Relaxed structures: Zr3S4Te2

Hydrostatic pressure was applied to Zr3S4Te2. The atoms and the lattice relaxed at each pressure.

Zr3S4Te2 (P-3m1), relaxed in LDA (CP2K):
{"group": "P-3m1", "cell": {"a": 3.665, "c": 18.116}, "sites": [["S", "2d", "1/3", "2/3", 0.5786], ["S", "2d", "1/3", "2/3", 0.9231], ["Te", "2d", "1/3", "2/3", 0.2584], ["Zr", "1b", 0, 0, 0.5], ["Zr", "2c", 0, 0, 0.1507]]}

Zr3S4Te2 (P-3m1), at 1.5 GPa, relaxed in r2SCAN+rVV10 (our DFT code):
{"group": "P-3m1", "cell": {"a": 3.74, "c": 18.133}, "sites": [["S", "2d", "1/3", "2/3", 0.5779], ["S", "2d", "1/3", "2/3", 0.9222], ["Te", "2d", "1/3", "2/3", 0.2574], ["Zr", "1b", 0, 0, 0.5], ["Zr", "2c", 0, 0, 0.1511]]}

Zr3S4Te2 (P-3m1), at 1.5 GPa, relaxed in rVV10 (our DFT code):
{"group": "P-3m1", "cell": {"a": 3.763, "c": 18.169}, "sites": [["S", "2d", "1/3", "2/3", 0.5789], ["S", "2d", "1/3", "2/3", 0.9234], ["Te", "2d", "1/3", "2/3", 0.2588], ["Zr", "1b", 0, 0, 0.5], ["Zr", "2c", 0, 0, 0.1504]]}

Zr3S4Te2 (P-3m1), at 3 GPa, relaxed in r2SCAN+rVV10 (our DFT code):
{"group": "P-3m1", "cell": {"a": 3.714, "c": 17.809}, "sites": [["S", "2d", "1/3", "2/3", 0.5797], ["S", "2d", "1/3", "2/3", 0.9239], ["Te", "2d", "1/3", "2/3", 0.2594], ["Zr", "1b", 0, 0, 0.5], ["Zr", "2c", 0, 0, 0.1511]]}

Zr3S4Te2 (P-3m1), at 3 GPa, relaxed in rVV10 (our DFT code):
{"group": "P-3m1", "cell": {"a": 3.731, "c": 17.905}, "sites": [["S", "2d", "1/3", "2/3", 0.5806], ["S", "2d", "1/3", "2/3", 0.9251], ["Te", "2d", "1/3", "2/3", 0.2607], ["Zr", "1b", 0, 0, 0.5], ["Zr", "2c", 0, 0, 0.1505]]}

Zr3S4Te2 (P-3m1), at 6 GPa, relaxed in r2SCAN+rVV10 (our DFT code):
{"group": "P-3m1", "cell": {"a": 3.662, "c": 17.411}, "sites": [["S", "2d", "1/3", "2/3", 0.5823], ["S", "2d", "1/3", "2/3", 0.9265], ["Te", "2d", "1/3", "2/3", 0.2622], ["Zr", "1b", 0, 0, 0.5], ["Zr", "2c", 0, 0, 0.1512]]}

Zr3S4Te2 (P-3m1), at 6 GPa, relaxed in rVV10 (our DFT code):
{"group": "P-3m1", "cell": {"a": 3.671, "c": 17.573}, "sites": [["S", "2d", "1/3", "2/3", 0.5831], ["S", "2d", "1/3", "2/3", 0.9278], ["Te", "2d", "1/3", "2/3", 0.2634], ["Zr", "1b", 0, 0, 0.5], ["Zr", "2c", 0, 0, 0.1506]]}

Zr3S4Te2 (P-3m1), at 6 GPa, relaxed in LDA (CP2K):
{"group": "P-3m1", "cell": {"a": 3.559, "c": 17.206}, "sites": [["S", "2d", "1/3", "2/3", 0.5847], ["S", "2d", "1/3", "2/3", 0.9291], ["Te", "2d", "1/3", "2/3", 0.265], ["Zr", "1b", 0, 0, 0.5], ["Zr", "2c", 0, 0, 0.1511]]}
